V2HfWS8 (Pmm2)

V2HfWS8 was built from V2TiMoS8 (Pmm2; itself made from MoS2 by substitution) by replacing Mo by W, then replacing Ti by Hf.

The geometry is from r2SCAN+D3(BJ) (our DFT code, 500 eV cutoff) under symmetry constraints. Values from the hybrid HSE06+D3(BJ) (our DFT code) and rVV10 (our DFT code) follow a separate relaxation.

Computing times, on virtual CPUs of a shared AMD EPYC server
Method | k-points | One run
r2SCAN+D3(BJ) (our DFT code) | 9×3×5 | 2.7 min on 1 CPU
rVV10 (our DFT code) | 9×3×5 | 1.8 min on 1 CPU
r2SCAN (our DFT code) | 9×3×5 | 97 s on 1 CPU
HISS (our DFT code) | 5×2×3 | 3.4 min on 2 CPUs
HSE06+D3(BJ) (our DFT code) | 9×3×5 | 98 s on 12 CPUs
PBEsol+DMFT (w2dynamics) | 10×6×4 | not given
One run is the wall time to compute the 12-atom cell from scratch, at fixed geometry with those k-points, plus any analysis of its bands, orbitals and charges, which differs between methods. DMFT's k-points and times are for primitive cells, which can have fewer atoms, and one run covers its bands and all the iterations of its loop.

r2SCAN+D3(BJ) tends to overstate a metal's moments. The formation energy's elemental references include the S8 molecule. HSE06+D3(BJ) (our DFT code): In tests on layered crystals, this functional made a layer's own lattice about 1% too small, and put the layers about 3% too close. HSE06+D3(BJ) tends to make a metal's bands too wide and its moments too large, so a GGA is often nearer to measurement. Bulk V2HfWS8 was computed with parallel spins. At its relaxed geometry under rVV10, the lower of two antiparallel starts ends within 15 meV per magnetic atom, so the true order is left open.

The crystal is orthorhombic (Pmm2). Its primitive cell in POSCAR format:
V2HfWS8
1.0
3.2559 0 0
0 12.1164 0
0 0 5.6682
S Hf V W
8 1 2 1
Direct
0 0.1226 0.337
0.5 0.3694 0.1515
0 0.8774 0.337
0.5 0.6306 0.1515
0.5 0.1225 0.8287
0 0.3766 0.6842
0.5 0.8775 0.8287
0 0.6234 0.6842
0 0.5 0.3263
0.5 0.5 0.8351
0 0 0.6746
0.5 0 0.1613

Method | Formation energy (eV/atom) | Spin moment per atom (μB) | Volume per atom (Å³) | Bulk modulus (GPa)
r2SCAN+D3(BJ) | −1.144 | 0.14 | 18.63 | n/a
HSE06+D3(BJ) | −1.147 | 0.15 | 17.56 | 59
rVV10 | −1.028 | 0.12 | 19.17 | 50

It has no band gap in r2SCAN+D3(BJ), and the states at the Fermi level are mainly V d and S p. It has none in HSE06+D3(BJ) either. SCAN+rVV10 in the program VASP has no result, as its relaxation didn't settle in 14 steps. Dynamical mean-field theory (PBEsol+DMFT in w2dynamics; U = 4.9 eV and J = 0.64 eV on V d; a static U of 3 eV on S p) describes the paramagnet at 600 K. Such results depend on U and J, and some true Mott insulators stay metals. The paramagnet is a metal whose quasiparticles are damped, so its mass enhancement is rough. It has a mass enhancement of 1.6 and unscreened d moments of up to 0.8 μB.

At 0 K, r2SCAN+D3(BJ) finds no imaginary vibration at the zone centre.